Computed properties of LiAg2AsO4 (I-42m)

LiAg2AsO4 was built from KAg2AsO4 (I-42m) by replacing K by Li.

PBE: plane-wave DFT (VASP), gave the structure
SevenNet-l3i5: machine-learned potential, relaxed for itself

Computing times, on virtual CPUs of a shared server
Method | k-points | One run
PBE (VASP) | 9×9×9 | 3 min on 1 CPU
SevenNet-l3i5 | n/a | under 1 s on 1 CPU
One run is the wall time to compute the 8-atom cell from scratch, at fixed geometry with those k-points, plus any analysis of its bands, orbitals and charges, which differs between methods.

The cell's proportions changed by 35% as it relaxed.

The crystal is tetragonal (I-42m). Its primitive cell in JSON:
{"lattice_angstrom": [[0.0, 2.7986, -4.4454], [0.0, 2.7986, 4.4454], [4.4454, -2.7986, 0.0]], "species": ["O", "O", "O", "O", "Li", "As", "Ag", "Ag"], "fractional": [[0.6511, 0.9528, 0.0], [0.0472, 0.0472, 0.6983], [0.3489, 0.3489, 0.3017], [0.9528, 0.6511, 0.0], [0.5, 0.5, 0.0], [0.0, 0.0, 0.0], [0.75, 0.25, 0.5], [0.25, 0.75, 0.5]]}

Method | Formation energy (eV/atom) | Volume per atom (Å³) | Bulk modulus (GPa)
PBE | −0.985 | 13.83 | n/a
SevenNet-l3i5 | −0.982 | 13.93 | 64

It has no band gap in PBE, and the states at the Fermi level are mainly Ag d and O p.

At 0 K, SevenNet-l3i5 finds it unstable, with imaginary vibration in a supercell of 64 atoms (down to 66i cm⁻¹).